MnVS2Se2 (P-6m2)

MnVS2Se2 was modelled from FeVS2Se2 (P-6m2; itself made from MoS2 by substitution) by replacing Fe by Mn.

Method
The DFT code relaxed the cell in PBE+D3(BJ), with the DFT code's soft PAW datasets, plane waves to 420 eV, Gaussian smearing of 0.1 eV. That geometry also served for r2SCAN+rVV10.

Computing times, on virtual CPUs of a shared Intel Xeon (Granite Rapids) server
Method | k-points | One run
PBE+D3(BJ) | 13×13×3 | 2.6 min on 1 CPU
r2SCAN+rVV10 | 13×13×3 | 2.8 min on 1 CPU
One run is the wall time to compute the 6-atom cell from scratch, at fixed geometry with those k-points, plus any analysis of its bands, orbitals and charges, which differs between methods.

The density of states is a broadened average over interpolated bands, and can be 20% or more from the value at the Fermi level itself. The formation energy's elemental references include antiferromagnetic fcc Mn and the S8 molecule. Bulk MnVS2Se2 was computed with parallel spins. At its relaxed geometry under PBE+D3(BJ), the lower of two antiparallel starts ends about 25 meV per magnetic atom lower, so the moment, gap and stability given are not the ground state's.

Structure
The crystal is hexagonal (P-6m2). Its primitive cell in JSON:
{"lattice_angstrom": [[3.18, 0.0, 0.0], [-1.59, 2.754, 0.0], [0.0, 0.0, 11.8457]], "species": ["S", "S", "V", "Mn", "Se", "Se"], "fractional": [[0.6667, 0.3333, 0.3841], [0.6667, 0.3333, 0.6159], [0.6667, 0.3333, 0.0], [0.3333, 0.6667, 0.5], [0.3333, 0.6667, 0.1373], [0.3333, 0.6667, 0.8627]]}

Properties
Formation energy (eV/atom): PBE+D3(BJ) gives −0.632
Spin moment per atom (μB): PBE+D3(BJ) gives 0.32, r2SCAN+rVV10 gives 0.57
Volume per atom (Å³): PBE+D3(BJ) gives 17.29
Density of states at E_F (states/eV per atom): PBE+D3(BJ) gives 0.59, r2SCAN+rVV10 gives 0.32

It has no band gap in PBE+D3(BJ), and the states at the Fermi level are mainly V d and Mn d.